Relaxed structures: Al2NP

In Al2NP, every Al atom was replaced by Ga or In. Each began in the structure of Al2NP, and the atoms and the lattice relaxed within its symmetry.

Al2NP (P3m1), relaxed in PBE+SOC (SIESTA):
{"group": "P3m1", "cell": {"a": 3.499, "c": 5.82}, "sites": [["Al", "1a", 0, 0, 0.9541], ["Al", "1c", "2/3", "1/3", 0.5403], ["N", "1a", 0, 0, 0.6244], ["P", "1c", "2/3", "1/3", 0.1312]]}

Ga2NP (P3m1), relaxed in PBE+SOC (SIESTA):
{"group": "P3m1", "cell": {"a": 3.575, "c": 5.935}, "sites": [["Ga", "1a", 0, 0, 0.9621], ["Ga", "1c", "2/3", "1/3", 0.5326], ["N", "1a", 0, 0, 0.6263], ["P", "1c", "2/3", "1/3", 0.129]]}

In2NP (P3m1), relaxed in PBE+SOC (SIESTA):
{"group": "P3m1", "cell": {"a": 3.908, "c": 6.485}, "sites": [["In", "1a", 0, 0, 0.9644], ["In", "1c", "2/3", "1/3", 0.5313], ["N", "1a", 0, 0, 0.6235], ["P", "1c", "2/3", "1/3", 0.1308]]}

Ga2NP (P3m1), held on the lattice of Al2NP, relaxed in PBE+SOC (SIESTA):
{"group": "P3m1", "cell": {"a": 3.5, "c": 5.816}, "sites": [["Ga", "1a", 0, 0, 0.9614], ["Ga", "1c", "2/3", "1/3", 0.5333], ["N", "1a", 0, 0, 0.624], ["P", "1c", "2/3", "1/3", 0.1313]]}
